Relaxed structures from a DFT study of Br on As's site in GaAs (F-43m)

They can include metastable forms and reference structures, such as a clean host or a free molecule. Learned potentials proposed many of the starting structures, and made any amorphous part.

A periodic cell (As26BrGa27), relaxed in DD-RSH-CAM:
54
Lattice="-8.502 0 8.502 0 8.502 8.502 -8.502 8.502 0" pbc="T T T"
Ga -0.295 0.452 0.429
Ga -0.333 2.294 2.286
Ga -5.633 2.846 2.792
Ga -5.291 8.296 3.02
As -4.214 4.26 4.221
As -7.061 7.115 4.205
As -9.965 9.851 4.221
Ga -8.453 2.85 5.624
Ga -2.738 2.869 5.6
Ga -5.623 5.697 5.628
Ga -8.485 8.523 5.645
As -9.888 7.07 7.037
As -12.611 9.893 6.969
As -7.059 9.933 7.043
As -9.853 12.782 7.048
As -7.031 4.265 7.056
As -4.212 7.106 7.064
Ga -5.239 3.095 8.232
Ga -8.461 5.686 8.476
Ga -2.746 5.72 8.458
Ga -11.265 8.501 8.491
Ga -5.639 8.53 8.476
Ga -8.468 11.347 8.47
As -9.918 4.26 9.827
Br -14.718 9.862 9.779
As -12.632 6.983 9.87
As -7.046 7.093 9.89
As -9.859 9.921 9.899
As -4.209 9.941 9.883
As -7.057 12.773 9.888
As -12.624 12.854 9.947
As -9.971 15.599 9.983
Ga -11.23 5.631 11.34
Ga -8.459 8.498 11.324
Ga -11.257 11.334 11.317
Ga -14.273 14.069 11.342
Ga -8.477 14.177 11.295
Ga -11.47 16.931 11.404
As -15.802 12.544 12.5
As -7.041 9.933 12.727
As -9.846 7.074 12.757
As -12.641 9.969 12.823
As -9.885 12.794 12.75
As -12.907 15.53 12.785
Ga -14.271 11.399 14.034
Ga -16.867 14.155 14.139
Ga -11.367 14.189 14.139
Ga -11.237 8.494 14.188
Ga -14.254 16.991 14.247
As -9.927 10.021 15.549
As -12.876 12.816 15.492
As -15.765 15.773 15.737
Ga -11.421 11.448 16.889
Ga -14.251 14.269 16.932

A periodic cell (As26BrGa27, charge +1, atomic moments summing to 0.5 μB), relaxed in r2SCAN:
54
Lattice="-8.502 0 8.502 0 8.502 8.502 -8.502 8.502 0" pbc="T T T"
Ga -2.86 2.838 0.021
Ga -2.856 0.02 2.841
Ga -5.666 2.84 2.846
Ga -2.828 5.663 2.849
Ga -0.141 2.952 2.986
Ga -5.503 8.333 3
As -4.248 4.254 4.26
As -7.108 7.069 4.277
As -9.944 9.918 4.277
Ga -5.673 0.018 5.654
Ga -8.49 2.841 5.651
Ga -11.344 5.676 5.675
Ga -5.658 5.667 5.678
Ga -8.507 8.52 5.688
Ga -2.831 8.496 5.676
Ga -11.334 11.343 5.678
Ga -5.687 11.339 5.696
Ga -8.505 14.168 5.674
As -7.103 4.269 7.08
As -9.921 7.089 7.086
As -4.245 7.087 7.093
As -12.734 9.911 7.067
As -7.089 9.92 7.102
As -9.918 12.761 7.091
Ga -5.507 2.967 8.356
Ga -0.156 8.338 8.354
Ga -8.501 5.692 8.513
Ga -11.32 8.516 8.505
Ga -5.668 8.502 8.503
Ga -8.512 11.341 8.502
Ga -5.681 14.149 8.518
Ga -11.333 14.171 8.506
As -9.931 4.265 9.908
As -12.73 7.062 9.9
As -7.088 7.101 9.923
Br -15.548 9.84 9.913
As -9.912 9.92 9.924
As -4.266 9.921 9.925
As -7.088 12.739 9.925
As -12.741 12.774 9.945
As -9.936 15.576 9.954
Ga -5.679 5.694 11.336
Ga -8.509 8.501 11.344
Ga -11.314 11.341 11.329
Ga -8.494 14.151 11.333
As -7.089 9.921 12.747
As -9.918 7.085 12.764
As -12.736 9.956 12.777
As -15.57 12.769 12.77
As -9.921 12.766 12.761
As -12.754 15.593 12.76
As -9.933 9.96 15.581
As -12.757 12.759 15.594
As -15.561 15.572 15.576
